Crystal record: V4NbB4 (I4/m)

This crystal was built from Ta4MoC4 (I4/m) by replacing Ta by V, then replacing Mo by Nb, then replacing C by B.

Structure relaxed by r2SCAN in our DFT code. Also run on that structure: LDA (GPAW). Relaxed separately: PBEsol (our DFT code) and the machine-learned potential PET-OMat-S.

Computing times, on virtual CPUs of a shared AMD EPYC server
Method | k-points | One run
r2SCAN (our DFT code) | 9×9×9 | 53 s on 1 CPU
PBEsol (our DFT code) | 9×9×9 | 38 s on 1 CPU
LDA (GPAW) | 9×9×9 | not given
r2SCAN+SOC (our DFT code) | 9×9×9 | 53 s on 2 CPUs
PET-OMat-S | n/a | 1.1 s on 1 CPU
One run is the wall time to compute the 9-atom cell from scratch, at fixed geometry with those k-points, plus any analysis of its bands, orbitals and charges, which differs between methods.

The density of states is a broadened average over interpolated bands, and can be 20% or more from the value at the Fermi level itself.

Tetragonal, I4/m (No. 87), with a = 6.897 Å, c = 4.207 Å
B 8h (0.308, 0.105, 0)
Nb 2a (0, 0, 0)
V 8h (0.188, 0.390, 0)

Property | r2SCAN | PBEsol | PET-OMat-S | LDA
Formation energy (eV/atom) | −0.403 | −0.361 | −0.360 | n/a
Volume per atom (Å³) | 11.12 | 10.91 | 11.24 | n/a
Bulk modulus (GPa) | n/a | 214 | 192 | n/a
Density of states at E_F (states/eV per atom) | 0.47 | 0.51 | n/a | 0.53
Shear modulus (GPa) | n/a | 112 | 131 | n/a
Debye temperature from elasticity (K) | n/a | 661 | 712 | n/a
Highest phonon at Γ (cm⁻¹) | 677 | 689 | 645 | n/a

It has no band gap in r2SCAN, and the states at the Fermi level are mainly V d.

At 0 K, r2SCAN finds no imaginary vibration at the zone centre.